Trigonal FePdTe2 from first principles

This crystal was derived from MnPdTe2 (P-3m1; itself made from MnTe by substitution) by replacing Mn by Fe.

PBE: plane-wave DFT, gave the structure
HSE06: hybrid DFT, at the PBE geometry
PET-OMat-S: machine-learned potential, relaxed for itself
r2SCAN: meta-GGA DFT, relaxed for itself

Computing times, on virtual CPUs of a shared Intel Xeon (Granite Rapids) server
Method | k-points | One run
PBE | 11×11×7 | 2.6 min on 1 CPU
r2SCAN | 11×11×7 | 2.1 min on 1 CPU
HSE06 | 6×6×4 | 3.5 min on 2 CPUs
PET-OMat-S | n/a | under 1 s on 1 CPU
One run is the wall time to compute the 4-atom cell from scratch, at fixed geometry with those k-points, plus any analysis of its bands, orbitals and charges, which differs between methods.

The density of states is a broadened average over interpolated bands, and can be 20% or more from the value at the Fermi level itself. The Fermi velocity is from interpolated bands, which at times puts it 10 to 20% too low. Bulk FePdTe2 was computed with parallel spins. At its relaxed geometry under PBE, the lower of two antiparallel starts ends about 40 meV per magnetic atom lower, so the moment, gap and stability given are not the ground state's.

Trigonal, P-3m1 (No. 164), with a = 4.057 Å, c = 5.665 Å
Fe 1b (0, 0, 1/2)
Pd 1a (0, 0, 0)
Te 2d (1/3, 2/3, 0.279)

Property | Method and value
Formation energy (eV/atom) | PBE gives −0.090, PET-OMat-S gives −0.130
Spin moment per atom (μB) | PBE gives 0.36, HSE06 gives 0.45, r2SCAN gives 0.75
Volume per atom (Å³) | PBE gives 20.18, PET-OMat-S gives 19.55
Bulk modulus (GPa) | PBE gives 60, PET-OMat-S gives 112
Density of states at E_F (states/eV per atom) | PBE gives 1.05, r2SCAN gives 0.60
Shear modulus (GPa) | PBE gives 26, PET-OMat-S gives 32
Debye temperature from elasticity (K) | PBE gives 212, PET-OMat-S gives 238
Highest phonon at Γ (cm⁻¹) | PBE gives 161, PET-OMat-S gives 189
Mean Fermi velocity (10⁵ m/s) | PBE gives 2.5, r2SCAN gives 5.3

It has no band gap in PBE, and the states at the Fermi level are mainly Fe d and Te p. With 14×14×9 k-points in place of 11×11×7, PBE gives a mean Fermi velocity of 2.7 × 10⁵ m/s.

At 0 K, PBE finds no imaginary vibration at the zone centre.